Relaxed structures from a DFT study of interstitial Au in SiC (F-43m)

They can include metastable forms and reference structures, such as a clean host or a free molecule. Learned potentials proposed many of the starting structures, and made any amorphous part.

A periodic cell (AuC36Si36, charge +3), relaxed in r2SCAN:
73
Lattice="0 -4.3567 8.7134 8.7134 0 4.3567 -4.3567 8.7134 0" pbc="T T T"
C 1.08 1.077 1.089
C -1.107 3.229 1.089
Si -2.186 4.348 2.136
Si 0.005 6.545 2.142
Si 2.162 -0.013 2.173
Si -0.009 2.155 2.161
Si 2.185 4.331 2.176
C 1.071 -1.102 3.246
C -1.095 1.007 3.181
C -1.115 5.468 3.193
C 1.091 7.601 3.249
C 3.251 1.056 3.256
C 1.074 3.239 3.256
C 3.255 5.42 3.264
Si 0.107 4.489 4.222
Si -0.015 -0.044 4.344
Si 4.346 -0.038 4.33
Si 2.181 2.153 4.33
Si 4.34 4.339 4.349
Si -2.194 6.533 4.322
Si 2.195 6.533 4.333
Si 8.688 0.006 4.373
Si 6.517 2.136 4.363
C 3.285 -1.153 5.42
C 1.159 0.997 5.425
C 5.425 1.046 5.433
C 3.235 3.247 5.41
C -1.086 3.955 5.422
C 5.423 5.426 5.434
C -3.342 5.498 5.409
C 1.138 5.46 5.448
C 3.271 7.585 5.416
Au -1.63 2.227 5.975
Si -0.047 -2.178 6.536
Si 2.228 -0.103 6.521
Si 6.52 -0.089 6.461
Si 4.29 2.143 6.456
Si 2.203 4.347 6.516
Si 0.014 6.51 6.519
Si 4.345 6.515 6.527
Si -2.289 4.609 6.628
Si 0.403 1.908 6.795
C 5.375 3.274 7.54
C 1.089 -1.129 7.621
C 5.449 -1.122 7.606
C 3.264 1.05 7.612
C -3.281 3.288 7.633
C 3.262 5.427 7.611
C -1.094 0.999 7.699
C 1.159 3.272 7.672
C -1.064 5.492 7.68
Si 6.258 1.917 8.299
Si 6.522 -2.219 8.695
Si 4.308 -0.102 8.672
Si -0.003 4.346 8.728
Si 4.331 4.351 8.705
Si 2.169 -2.185 8.751
Si 0.031 -0.087 8.759
Si 2.233 2.147 8.762
Si -2.201 2.183 8.782
C 5.444 -3.289 9.8
C 3.261 -1.117 9.815
C 7.598 -1.116 9.785
C 5.356 1.008 9.794
C 1.094 1.062 9.799
C -1.093 3.267 9.794
C 3.276 3.262 9.81
Si 4.339 -2.228 10.889
Si 6.494 -0.178 10.907
Si 4.285 2.179 10.912
Si 2.169 4.347 10.892
C 7.607 -3.281 11.98
C 5.407 -1.146 12.002

A periodic cell (AuC36Si36, charge +1), relaxed in r2SCAN:
73
Lattice="0 -4.3567 8.7134 8.7134 0 4.3567 -4.3567 8.7134 0" pbc="T T T"
C 1.093 1.08 1.078
C -1.097 3.2 1.143
Si 0.015 6.549 2.141
Si 2.167 -0.017 2.162
Si 0.01 2.147 2.186
Si -2.186 4.346 2.18
C 3.276 1.035 3.222
C 1.123 3.263 3.221
C -1.082 5.484 3.205
C 1.098 7.62 3.249
C 1.078 -1.081 3.265
C -1.087 1.062 3.263
C 3.261 5.434 3.264
Si 0.076 4.445 4.245
Si 4.36 -0.024 4.341
Si 2.255 2.165 4.257
Si -2.175 6.544 4.328
Si 2.197 6.556 4.341
Si -0.012 -0.004 4.369
Si 8.696 0.013 4.365
Si 6.517 2.14 4.382
Si 4.332 4.341 4.359
C -1.093 3.495 5.21
C 3.277 -1.114 5.43
C 1.22 1.052 5.351
C 3.251 3.255 5.43
C -3.298 5.478 5.418
C 1.125 5.473 5.421
C 3.266 7.629 5.445
C 5.428 1.059 5.453
C 5.345 5.417 5.535
Si 0.55 2.469 6.238
Si -0.016 -2.177 6.539
Si 2.208 -0.03 6.527
Si 6.527 -0.021 6.529
Si 4.335 2.16 6.512
Si 2.255 4.438 6.521
Si -2.202 4.479 6.507
Si 0.018 6.532 6.512
Au -1.516 2.044 6.553
Si 4.326 6.555 6.572
C 1.093 -1.1 7.612
C 5.446 -1.104 7.616
C 3.268 1.073 7.611
C -3.309 3.273 7.637
C 5.394 3.274 7.592
C 1.224 3.353 7.643
C -1.075 5.451 7.607
C 3.272 5.482 7.651
C -1.383 0.706 7.99
Si 6.494 2.179 8.566
Si 2.179 -2.188 8.701
Si 6.518 -2.185 8.716
Si 4.342 -0.034 8.689
Si 2.21 2.166 8.712
Si -0.005 4.348 8.687
Si 4.341 4.364 8.713
Si 0.015 -0.08 8.776
Si -2.265 2.113 8.884
C 5.434 -3.286 9.784
C 3.268 -1.113 9.779
C 7.605 -1.106 9.816
C 1.105 1.087 9.782
C 5.378 1.051 9.789
C -1.091 3.257 9.779
C 3.261 3.273 9.8
Si 4.322 -2.241 10.861
Si 2.201 -0.004 10.856
Si 4.298 2.177 10.889
Si 2.171 4.36 10.883
Si 6.435 -0.22 10.966
C 7.613 -3.268 11.979
C 5.337 -1.215 12.011

A periodic cell (AuC36Si36, charge -1), relaxed in r2SCAN:
73
Lattice="0 -4.3567 8.7134 8.7134 0 4.3567 -4.3567 8.7134 0" pbc="T T T"
C 1.077 1.066 1.079
C -1.122 3.184 1.15
Si 2.168 -0.026 2.157
Si -0.016 2.137 2.187
Si -2.205 4.34 2.189
Si -0.007 6.529 2.151
C 3.282 1.037 3.207
C 1.1 3.247 3.184
C -1.08 5.453 3.233
C 1.087 7.615 3.241
C 1.078 -1.084 3.26
C -1.109 1.068 3.286
C 3.251 5.429 3.263
Si 2.241 2.165 4.234
Si 4.349 -0.037 4.341
Si 0.063 4.341 4.346
Si -2.186 6.533 4.337
Si 2.18 6.556 4.341
Si -0.006 -0.001 4.378
Si 8.686 -0.001 4.358
Si 6.497 2.146 4.374
Si 4.339 4.337 4.36
C -1.339 3.51 5.179
C 1.263 0.988 5.335
C 3.278 -1.131 5.437
C 5.418 1.048 5.446
C 3.28 3.243 5.426
C -3.337 5.505 5.432
C 1.114 5.5 5.431
C 3.257 7.629 5.449
C 5.348 5.431 5.523
Si 0.891 2.631 6.066
Si -0.042 -2.154 6.537
Si 2.201 -0.051 6.527
Si 6.515 -0.022 6.539
Si 4.33 2.158 6.504
Si -2.258 4.433 6.494
Si 2.252 4.457 6.517
Si 0.009 6.528 6.517
Au -1.079 2.085 6.594
Si 4.332 6.561 6.566
C 1.072 -1.102 7.628
C 5.432 -1.103 7.628
C 3.261 1.064 7.616
C -3.311 3.26 7.638
C 5.359 3.262 7.578
C -1.096 5.43 7.598
C 3.275 5.503 7.649
C 1.277 3.361 7.697
C -1.394 0.728 7.974
Si 6.446 2.192 8.633
Si 2.166 -2.199 8.703
Si 6.518 -2.172 8.72
Si 4.336 -0.027 8.707
Si 2.212 2.168 8.732
Si 0.004 4.332 8.681
Si 4.334 4.367 8.713
Si -0.025 -0.084 8.787
Si -2.267 2.12 8.828
C 5.436 -3.282 9.78
C 3.26 -1.121 9.78
C 7.584 -1.082 9.821
C 1.084 1.082 9.781
C 5.391 1.059 9.806
C -1.096 3.247 9.777
C 3.28 3.264 9.819
Si 4.331 -2.236 10.856
Si 6.431 -0.129 10.949
Si 2.176 -0.012 10.851
Si 4.332 2.171 10.898
Si 2.166 4.352 10.875
C 7.597 -3.268 11.979
C 5.345 -1.195 11.987

A periodic cell (AuC36Si36, atomic moments summing to 0.4 μB), relaxed in r2SCAN:
73
Lattice="0 -4.3567 8.7134 8.7134 0 4.3567 -4.3567 8.7134 0" pbc="T T T"
C 1.077 1.071 1.079
C -1.118 3.189 1.148
Si -0.006 6.536 2.144
Si 2.167 -0.024 2.152
Si -0.018 2.136 2.189
Si -2.21 4.34 2.181
C 3.289 1.031 3.199
C 1.097 3.247 3.212
C -1.093 5.468 3.214
C 1.087 7.612 3.245
C 1.078 -1.082 3.256
C -1.11 1.069 3.285
C 3.25 5.43 3.263
Si 2.252 2.145 4.215
Si 4.353 -0.035 4.34
Si 0.028 4.385 4.3
Si -2.19 6.535 4.334
Si 2.179 6.547 4.34
Si -0.014 -0.003 4.369
Si 8.685 0.002 4.356
Si 6.499 2.146 4.374
Si 4.325 4.339 4.356
C -1.311 3.522 5.169
C 1.279 0.982 5.323
C 3.282 -1.136 5.433
C 5.416 1.054 5.448
C 3.239 3.237 5.432
C -3.336 5.503 5.43
C 1.109 5.47 5.432
C 3.251 7.627 5.447
C 5.342 5.427 5.518
Si 0.912 2.553 6.139
Si -0.043 -2.159 6.539
Si 2.215 -0.061 6.532
Si 6.515 -0.018 6.539
Si 4.324 2.152 6.511
Si -2.252 4.44 6.494
Si 2.261 4.472 6.537
Si 0.006 6.519 6.522
Au -1.086 2.092 6.585
Si 4.331 6.562 6.564
C 1.074 -1.1 7.622
C 5.433 -1.105 7.625
C 3.262 1.062 7.62
C -3.305 3.261 7.635
C 5.357 3.264 7.576
C -1.096 5.43 7.6
C 1.288 3.374 7.702
C 3.28 5.51 7.653
C -1.392 0.735 7.966
Si 6.452 2.194 8.625
Si 2.166 -2.198 8.701
Si 6.519 -2.17 8.724
Si 4.341 -0.027 8.709
Si 2.223 2.164 8.741
Si -0.003 4.34 8.685
Si 4.332 4.368 8.714
Si -0.024 -0.081 8.78
Si -2.27 2.119 8.825
C 5.437 -3.282 9.781
C 3.258 -1.118 9.784
C 7.586 -1.081 9.823
C 1.085 1.081 9.782
C 5.397 1.066 9.808
C -1.099 3.249 9.773
C 3.278 3.266 9.823
Si 4.334 -2.235 10.855
Si 2.178 -0.01 10.86
Si 4.332 2.172 10.902
Si 2.168 4.354 10.882
Si 6.429 -0.13 10.951
C 7.597 -3.267 11.981
C 5.342 -1.193 11.994

A periodic cell (AuC36Si36, charge +2, atomic moments summing to 0.6 μB), relaxed in r2SCAN:
73
Lattice="0 -4.3567 8.7134 8.7134 0 4.3567 -4.3567 8.7134 0" pbc="T T T"
C 1.096 1.082 1.08
C -1.103 3.192 1.151
Si 2.176 -0.002 2.172
Si 0.015 2.141 2.19
Si -2.185 4.341 2.184
Si 0.02 6.545 2.155
C 3.286 1.053 3.229
C 1.12 3.26 3.229
C -1.085 5.471 3.22
C 1.086 -1.081 3.258
C -1.086 1.058 3.258
C 3.26 5.436 3.264
C 1.099 7.62 3.252
Si 4.363 -0.021 4.342
Si 2.252 2.171 4.267
Si 0.081 4.438 4.254
Si -2.175 6.546 4.331
Si 2.195 6.555 4.342
Si -0.007 -0.007 4.354
Si 8.689 0.022 4.371
Si 6.522 2.135 4.383
Si 4.332 4.348 4.354
C -1.102 3.46 5.237
C 3.275 -1.109 5.429
C 1.194 1.059 5.362
C 3.253 3.26 5.426
C -3.297 5.477 5.415
C 1.121 5.467 5.424
C 3.267 7.627 5.444
C 5.429 1.061 5.451
C 5.369 5.415 5.512
Si 0.49 2.445 6.254
Si -0.013 -2.182 6.536
Si 2.207 -0.028 6.525
Si 6.525 -0.022 6.525
Si 4.334 2.162 6.507
Si 2.25 4.429 6.515
Si -2.204 4.495 6.511
Si 0.016 6.535 6.51
Au -1.586 2.03 6.586
Si 4.332 6.557 6.563
C 1.095 -1.103 7.61
C 5.447 -1.104 7.613
C 3.263 1.076 7.604
C -3.317 3.286 7.637
C 1.196 3.337 7.631
C 5.394 3.273 7.588
C -1.074 5.454 7.608
C 3.279 5.473 7.636
C -1.357 0.693 8.024
Si 6.495 2.175 8.549
Si 2.184 -2.189 8.706
Si 6.523 -2.193 8.698
Si 4.333 -0.036 8.674
Si 2.207 2.165 8.706
Si -0.002 4.358 8.689
Si 4.343 4.362 8.709
Si 0.042 -0.113 8.809
Si -2.254 2.168 8.902
C 5.441 -3.279 9.783
C 3.272 -1.109 9.783
C 7.621 -1.117 9.795
C 1.104 1.087 9.786
C 5.372 1.055 9.771
C -1.077 3.27 9.796
C 3.256 3.275 9.792
Si 4.332 -2.229 10.86
Si 6.447 -0.229 10.892
Si 2.203 -0.007 10.863
Si 4.282 2.181 10.886
Si 2.171 4.36 10.883
C 7.612 -3.265 11.976
C 5.371 -1.18 12.013

A periodic cell (AuC36Si36, charge +2, atomic moments summing to 0.6 μB), relaxed in r2SCAN:
73
Lattice="0 -4.3567 8.7134 8.7134 0 4.3567 -4.3567 8.7134 0" pbc="T T T"
C 1.088 1.076 1.09
C -1.098 3.26 1.067
Si -0.031 2.164 2.131
Si 2.177 -0.022 2.16
Si -2.144 4.362 2.157
Si -0.016 6.551 2.184
C 3.278 1.076 3.237
C 1.013 3.312 3.178
C 3.266 5.514 3.183
C 1.098 -1.099 3.256
C -1.075 1.07 3.259
C -1.1 5.459 3.253
C 1.079 7.646 3.25
Si 2.101 2.189 4.11
Si 4.408 4.456 4.239
Si -0.008 -0.043 4.338
Si 6.564 2.172 4.337
Si -0.02 4.387 4.337
Si -2.185 6.525 4.342
Si 2.182 6.567 4.312
Si 4.35 -0.004 4.36
Si -2.087 2.165 4.42
C 3.006 3.677 5.041
C 3.259 -1.096 5.437
C 5.554 1.006 5.428
C 1.017 1.062 5.426
C -3.263 5.443 5.439
C 5.467 5.434 5.434
C 1.029 5.534 5.397
C 3.312 7.582 5.42
C -1.058 3.294 5.464
Au 2.77 2.217 6.356
Si -0.005 -2.209 6.533
Si 4.337 -2.156 6.543
Si 6.619 -0.09 6.529
Si -2.17 4.373 6.538
Si 2.116 4.56 6.512
Si 4.393 6.522 6.514
Si 2.141 -0.159 6.552
Si -0.057 2.185 6.554
Si 4.84 1.903 6.816
C 5.483 -1.123 7.627
C -1.087 1.079 7.636
C -3.243 3.27 7.613
C 1.058 3.297 7.642
C -1.089 5.461 7.628
C 3.301 5.454 7.611
C 1.058 -1.133 7.652
C 5.563 3.283 7.691
C 3.279 0.911 7.823
Si 2.18 -2.195 8.734
Si 6.562 -2.2 8.724
Si -0.007 -0.003 8.715
Si -2.166 2.183 8.71
Si -4.338 4.345 8.699
Si -0.014 4.382 8.733
Si 4.372 4.356 8.707
Si 4.447 -0.09 8.801
Si 2.164 2.188 8.844
C 5.46 -3.269 9.8
C 3.277 -1.118 9.831
C 7.638 -1.109 9.804
C 1.057 1.09 9.814
C 5.495 1.081 9.823
C -1.09 3.268 9.795
C 3.288 3.293 9.798
Si 4.38 -2.195 10.893
Si 2.182 0.024 10.861
Si 6.569 -0.018 10.902
Si 4.39 2.212 10.863
Si 2.182 4.368 10.893
C 7.631 -3.283 11.977
C 5.46 -1.104 11.974

A periodic cell (AuC36Si36, atomic moments summing to 0.4 μB), relaxed in r2SCAN:
73
Lattice="0 -4.3567 8.7134 8.7134 0 4.3567 -4.3567 8.7134 0" pbc="T T T"
C 1.103 1.125 1.09
C -1.064 3.318 1.07
Si 2.173 0.035 2.189
Si 0.021 2.23 2.161
Si -2.164 4.39 2.165
Si 0.007 6.562 2.199
C 3.283 1.124 3.241
C 1.112 3.307 3.247
C 1.08 -1.054 3.272
C -1.055 1.147 3.256
C -1.09 5.472 3.263
C 3.293 5.481 3.264
C 1.102 7.63 3.297
Si 4.361 0.036 4.342
Si -2.144 2.224 4.347
Si 2.228 2.227 4.313
Si 6.563 2.247 4.32
Si 0.005 4.382 4.327
Si 4.391 4.397 4.332
Si -2.189 6.568 4.34
Si 0.131 0.118 4.399
Si 2.191 6.553 4.357
C 3.24 -1.061 5.406
C 5.457 1.181 5.37
C -1.07 3.311 5.444
C 3.318 3.271 5.36
C 1.099 5.45 5.404
C -3.265 5.475 5.436
C 5.448 5.477 5.442
C 3.268 7.656 5.441
C 1.181 1.222 5.453
C -0.726 -0.764 5.78
Si 6.52 0.099 6.439
Si 2.209 4.298 6.389
Si 2.205 0.058 6.537
Si 0.025 2.243 6.538
Si 4.383 2.225 6.506
Si -2.187 4.382 6.527
Si -0.031 6.534 6.493
Si 4.349 6.562 6.534
Si 0.091 -2.129 6.599
C 5.2 -0.844 7.357
C 3.371 5.263 7.491
C 3.244 1.201 7.61
C -3.26 3.301 7.634
C 1.106 3.332 7.641
C 5.492 3.278 7.608
C -1.123 5.461 7.627
C 1.173 -1.037 7.686
C -1.045 1.224 7.704
Si 1.797 5.599 8.315
Si 0.014 -4.319 8.714
Si 2.214 -2.134 8.741
Si 0.043 0.062 8.728
Si 4.3 0.109 8.682
Si -2.19 2.224 8.75
Si 2.181 2.234 8.725
Si -0.131 4.303 8.735
Si 4.41 4.336 8.708
Au 6.614 -1.11 8.779
C 3.311 -1.046 9.804
C 1.116 1.143 9.822
C 5.476 1.16 9.808
C -1.143 3.26 9.846
C 3.288 3.298 9.813
C 5.339 -3.446 9.895
Si 4.396 -2.14 10.879
Si 2.209 0.043 10.893
Si 4.377 2.219 10.901
Si 2.199 4.343 10.937
Si 6.62 0.134 10.998
C 7.646 -3.227 11.973
C 5.496 -1.024 11.953

A periodic cell (AuC36Si36, atomic moments summing to 0.4 μB), relaxed in r2SCAN:
73
Lattice="0 -4.3567 8.7134 8.7134 0 4.3567 -4.3567 8.7134 0" pbc="T T T"
C 1.079 1.112 1.083
C -1.074 3.274 1.094
Si -0.154 6.621 2.098
Si 2.173 0.051 2.178
Si 0.016 2.2 2.185
Si -2.141 4.36 2.196
C 0.748 7.984 2.981
C 3.547 5.181 3.069
Au 2.053 6.534 3.203
C 1.167 -1.052 3.336
C -1.048 1.129 3.29
C 3.219 1.179 3.269
C 1.094 3.299 3.282
C -1.076 5.478 3.285
Si 0.029 0.028 4.38
Si 4.306 0.091 4.356
Si -2.131 2.198 4.353
Si 2.166 2.217 4.375
Si 6.564 2.171 4.357
Si 4.414 4.318 4.407
Si 0.023 4.392 4.379
Si -2.135 6.556 4.399
Si 2.571 6.194 5.236
C 3.3 -1.067 5.468
C 1.102 1.111 5.468
C 5.472 1.098 5.452
C 3.281 3.245 5.487
C -1.074 3.285 5.454
C -3.246 5.456 5.453
C 5.5 5.451 5.476
C 1.026 5.349 5.668
C 3.408 7.724 5.651
Si 0.011 -2.176 6.534
Si 2.191 0.013 6.547
Si 0 2.183 6.549
Si -2.174 4.362 6.534
Si 4.339 -2.154 6.593
Si 6.559 0.061 6.581
Si 4.385 2.171 6.553
Si 2.198 4.266 6.648
Si 4.496 6.548 6.642
C 1.088 -1.08 7.62
C 5.47 -1.054 7.613
C -1.097 1.093 7.619
C 3.286 1.09 7.632
C -3.29 3.259 7.6
C 5.475 3.275 7.628
C -1.118 5.453 7.621
C 1.077 3.228 7.682
C 3.299 5.459 7.661
Si 2.166 -2.189 8.694
Si 6.554 -2.125 8.696
Si -0.005 0.003 8.704
Si 4.378 0.007 8.704
Si -2.208 2.183 8.677
Si 2.186 2.16 8.716
Si -4.353 4.355 8.713
Si -0.019 4.384 8.701
Si 4.393 4.361 8.725
C 5.436 -3.177 9.715
C 3.28 -1.129 9.732
C 5.516 1.082 9.747
C -1.189 3.312 9.717
C 7.651 -1.078 9.801
C 1.079 1.09 9.786
C 3.277 3.275 9.774
Si 2.219 -0.1 10.835
Si 4.449 2.149 10.819
Si 2.136 4.485 10.807
Si 4.361 -2.153 10.882
Si 6.553 -0.007 10.889
C 7.631 -3.276 11.974
C 5.494 -1.119 11.989

A periodic cell (AuC36Si36, charge -1), relaxed in r2SCAN:
73
Lattice="0 -4.3567 8.7134 8.7134 0 4.3567 -4.3567 8.7134 0" pbc="T T T"
Si -4.331 8.652 0.056
C 1.125 1.072 1.101
C -1.032 3.275 1.082
Si 2.199 -0.02 2.202
Si 0.038 2.191 2.157
Si -2.137 4.342 2.175
Si 2.23 4.365 2.215
Si -0.004 6.531 2.238
C -1.069 1.13 3.203
C 1.093 -1.115 3.285
C 3.288 1.066 3.292
C 1.121 3.263 3.272
C -1.082 5.423 3.287
C 3.304 5.437 3.314
C 1.054 7.566 3.33
Si -0.009 0.056 4.28
Si 4.363 -0.022 4.389
Si -2.146 2.168 4.352
Si 2.211 2.172 4.362
Si 6.589 2.15 4.36
Si 0.017 4.337 4.367
Si 4.398 4.34 4.38
Si -2.183 6.501 4.388
Si 2.195 6.505 4.4
C 5.473 1.067 5.44
C 3.301 3.245 5.443
C -3.163 5.22 5.351
C 3.273 -1.113 5.476
C 1.137 1.097 5.457
C -1.04 3.224 5.453
C 1.093 5.413 5.462
C 5.482 5.423 5.459
C 3.291 7.577 5.492
Si 6.548 -0.025 6.544
Si 0.042 2.171 6.547
Si 4.42 2.173 6.514
Si -2.129 4.29 6.547
Si 2.195 4.326 6.521
Si 0.007 6.511 6.55
Si 4.372 6.491 6.547
Au 0.099 -1.099 6.617
Si 2.331 0.064 6.604
C 5.445 -1.128 7.62
C 3.379 1.16 7.65
C 5.504 3.222 7.569
C 1.117 3.253 7.644
C -1.08 5.417 7.635
C 3.288 5.385 7.577
C -1.051 1.111 7.656
C -3.244 3.238 7.652
C 1.471 -0.816 7.992
Si 4.372 4.248 8.616
Si 6.558 -2.278 8.736
Si 4.403 -0.003 8.738
Si -2.152 2.164 8.744
Si 2.213 2.166 8.739
Si -0.005 4.329 8.73
Si 2.285 -2.185 8.803
Si 0.094 0.078 8.847
C 7.391 -0.869 9.556
C 5.393 -3.316 9.826
C 5.43 1.145 9.813
C -1.078 3.244 9.834
C 3.278 3.226 9.828
C 3.362 -1.089 9.89
C 1.133 1.163 9.91
Si 8.28 -3.108 10.458
Si 4.399 -2.196 10.936
Si 6.489 0.064 10.879
Si 4.357 2.172 10.915
Si 2.08 4.255 10.909
C 5.502 -1.104 11.999
C 7.542 -3.49 12.089

A periodic cell (AuC36Si36, charge +1), relaxed in r2SCAN:
73
Lattice="0 -4.3567 8.7134 8.7134 0 4.3567 -4.3567 8.7134 0" pbc="T T T"
Si -0.024 -0.022 0.221
C 1.119 1.104 1.125
C -1.038 3.296 1.07
Si 2.201 0.01 2.216
Si 0.025 2.221 2.179
Si -2.132 4.368 2.154
Si -0.012 6.534 2.204
C -1.064 1.134 3.228
C 1.103 -1.089 3.291
C 3.291 1.098 3.287
C 1.123 3.283 3.265
C -1.08 5.442 3.275
C 3.283 5.455 3.299
C 1.028 7.581 3.314
Si -0.001 0.042 4.343
Si -2.141 2.183 4.34
Si 0.042 4.36 4.344
Si 4.346 0.003 4.392
Si 2.2 2.189 4.366
Si 6.566 2.195 4.37
Si 4.389 4.358 4.372
Si -2.164 6.543 4.373
Si 2.18 6.53 4.39
C -3.103 5.202 5.313
C 5.461 1.088 5.443
C -0.99 3.218 5.433
C 3.291 3.281 5.449
C 5.466 5.473 5.443
C 3.261 -1.088 5.473
C 1.134 1.093 5.452
C 1.097 5.445 5.459
C 3.262 7.574 5.531
Si 4.366 -2.159 6.533
Si 0.067 2.159 6.544
Si 4.389 2.179 6.51
Si -1.958 4.326 6.5
Si 2.196 4.361 6.532
Au 0.021 -1.82 6.557
Si 2.226 0.041 6.578
Si 6.531 0.014 6.566
Si 4.381 6.527 6.576
C 5.497 3.236 7.547
C 5.421 -1.084 7.608
C -1.072 1.131 7.632
C 1.124 3.287 7.648
C -3.302 3.355 7.59
C 3.279 5.44 7.633
C -1.052 5.455 7.639
C 3.33 1.165 7.652
C 1.325 -0.885 7.848
Si 4.425 4.323 8.53
Si 6.527 -2.148 8.707
Si 4.374 0.015 8.725
Si 0.062 0.058 8.742
Si -2.14 2.194 8.731
Si 2.199 2.202 8.722
Si 0.02 4.368 8.731
Si 2.228 -2.148 8.755
C 7.44 -0.888 9.604
C 5.447 -3.252 9.822
C 5.444 1.144 9.803
C -1.082 3.289 9.812
C 3.327 -1.077 9.855
C 1.134 1.168 9.859
C 3.331 3.369 9.882
Si 4.383 -2.152 10.931
Si 2.206 0.012 10.901
Si 6.547 0.038 10.88
Si 4.362 2.099 10.909
Si 4.375 4.635 10.907
Si 1.994 4.335 10.962
C 5.489 -1.076 11.996
C 7.499 -3.507 12.145

A periodic cell (AuC36Si36, atomic moments summing to 0.4 μB), relaxed in r2SCAN:
73
Lattice="0 -4.3567 8.7134 8.7134 0 4.3567 -4.3567 8.7134 0" pbc="T T T"
Si -4.327 8.643 0.065
C 1.12 1.071 1.103
C -1.032 3.275 1.083
Si 2.2 -0.021 2.201
Si 0.037 2.19 2.162
Si -2.135 4.343 2.176
Si 2.23 4.363 2.214
Si -0.003 6.527 2.237
C -1.072 1.126 3.212
C 1.097 -1.115 3.285
C 3.289 1.068 3.289
C 1.122 3.263 3.269
C -1.079 5.423 3.286
C 3.303 5.443 3.307
C 1.048 7.564 3.33
Si -0.009 0.043 4.277
Si -2.145 2.171 4.349
Si 4.362 -0.021 4.387
Si 2.21 2.175 4.359
Si 6.582 2.16 4.364
Si 0.023 4.336 4.364
Si 4.395 4.344 4.378
Si -2.176 6.508 4.38
Si 2.193 6.506 4.397
C -3.157 5.212 5.339
C 5.469 1.069 5.441
C 3.3 3.251 5.446
C 3.27 -1.109 5.473
C 1.131 1.093 5.455
C -1.036 3.225 5.45
C 1.098 5.416 5.462
C 5.479 5.425 5.464
C 3.287 7.575 5.497
Si 6.546 -0.019 6.541
Si 0.043 2.171 6.546
Si 4.417 2.174 6.514
Si 2.192 4.325 6.528
Si -0.001 6.511 6.54
Au 0.091 -1.133 6.615
Si 2.324 0.062 6.601
Si -2.118 4.28 6.552
Si 4.377 6.497 6.555
C 5.426 -1.117 7.606
C 5.504 3.22 7.562
C 1.117 3.253 7.644
C -1.077 5.417 7.635
C 3.286 5.393 7.604
C -1.051 1.105 7.65
C 3.371 1.166 7.651
C -3.239 3.24 7.656
C 1.463 -0.822 7.981
Si 4.393 4.243 8.599
Si 6.512 -2.238 8.691
Si 4.392 0.002 8.737
Si -2.15 2.162 8.744
Si 2.212 2.182 8.738
Si 0.002 4.325 8.727
Si 2.278 -2.188 8.798
Si 0.094 0.074 8.843
C 7.383 -0.901 9.552
C 5.422 -3.309 9.826
C 5.432 1.146 9.81
C -1.073 3.245 9.834
C 3.289 3.269 9.837
C 3.36 -1.094 9.884
C 1.14 1.166 9.905
Si 8.347 -3.135 10.523
Si 4.4 -2.192 10.939
Si 6.482 0.052 10.881
Si 4.367 2.179 10.923
Si 2.065 4.248 10.931
C 5.496 -1.102 12.003
C 7.529 -3.498 12.094
